Crystal record: Sn4PbTe5 (I4/m)

Sn4PbTe5 was derived from Sn4GeTe5 (I4) by replacing Ge by Pb.

GPAW relaxed the cell in PBEsol, with GPAW's PBE PAW data sets, plane waves to 550 eV, Gaussian smearing of 0.1 eV. That geometry also served for r2SCAN (VASP). A copy was also relaxed with the machine-learned potential PET-OMAD-S.

Computing times, on virtual CPUs of a shared AMD EPYC server
Method | k-points | One run
PBEsol (GPAW) | 6×6×6 | 2.8 min on 8 CPUs
r2SCAN (VASP) | 6×6×6 | not given
HSE06 (VASP) | 6×6×6 | not given
PET-OMAD-S | n/a | under 1 s on 1 CPU
One run is the wall time to compute the 10-atom cell from scratch, at fixed geometry with those k-points, plus any analysis of its bands, orbitals and charges, which differs between methods. HSE06 (VASP) takes its exact exchange from every second k-point along each axis.

Spin-orbit coupling is left out of the properties listed below, though the crystal holds Pb and Te.

The crystal is tetragonal (I4/m). Its primitive cell in JSON:
{"lattice_angstrom": [[4.9866, -4.9866, -3.1522], [-4.9866, 4.9866, -3.1522], [4.9866, 4.9866, 3.1522]], "species": ["Pb", "Sn", "Sn", "Sn", "Sn", "Te", "Te", "Te", "Te", "Te"], "fractional": [[0.4901, 0.4901, 0.0], [0.092, 0.2896, 0.4015], [0.6905, 0.092, 0.8024], [0.8882, 0.6905, 0.5985], [0.2896, 0.8882, 0.1976], [0.9901, 0.9901, 0.0], [0.5908, 0.7949, 0.4055], [0.1853, 0.5908, 0.7959], [0.3894, 0.1853, 0.5945], [0.7949, 0.3894, 0.2041]]}

Property | PBEsol | PET-OMAD-S | r2SCAN
Band gap (eV) | 0.00 | n/a | 0.15
Formation energy (eV/atom) | −0.297 | −0.311 | n/a
Volume per atom (Å³) | 31.35 | 31.48 | n/a
Bulk modulus (GPa) | n/a | 45 | n/a

It has no band gap in PBEsol.

A sample of this composition has been made, with a cell that fits Fm-3m (Mazur et al., 2019).

At 0 K, PET-OMAD-S finds no imaginary vibration in a supercell of 80 atoms.